Relaxed structures: Ti3Nb3Ir2

In Ti3Nb3Ir2, every Ti atom was replaced by Zr or Ta. Each began in the structure of Ti3Nb3Ir2, and the atoms and the lattice relaxed within its symmetry.

Ta3Nb3Ir2 (Pmm2), relaxed in PBEsol:
{"group": "Pmm2", "cell": {"a": 5.089, "b": 5.138, "c": 5.114}, "sites": [["Ir", "1b", 0, 0.5, 0.7513], ["Ir", "1c", 0.5, 0, 0.2479], ["Nb", "1a", 0, 0, 0.5004], ["Nb", "2f", 0.2504, 0.5, 0.2495], ["Ta", "1a", 0, 0, 0.999], ["Ta", "2h", 0.5, 0.2497, 0.7498]]}

Zr3Nb3Ir2 (Pmm2), held on the lattice of Ti3Nb3Ir2, relaxed in r2SCAN:
{"group": "Pmm2", "cell": {"a": 5.082, "b": 5.087, "c": 5.046}, "sites": [["Ir", "1b", 0, 0.5, 0.747], ["Ir", "1c", 0.5, 0, 0.2528], ["Nb", "1a", 0, 0, 0.4961], ["Nb", "2f", 0.2487, 0.5, 0.2497], ["Zr", "1a", 0, 0, 0.0019], ["Zr", "2h", 0.5, 0.2518, 0.7501]]}

Zr3Nb3Ir2 (Pmm2), held on the lattice of Ti3Nb3Ir2, relaxed in PBEsol:
{"group": "Pmm2", "cell": {"a": 5.029, "b": 5.059, "c": 5.012}, "sites": [["Ir", "1b", 0, 0.5, 0.7475], ["Ir", "1c", 0.5, 0, 0.2528], ["Nb", "1a", 0, 0, 0.5037], ["Nb", "2h", 0.5, 0.2487, 0.7502], ["Zr", "1a", 0, 0, 0.9984], ["Zr", "2f", 0.2516, 0.5, 0.25]]}
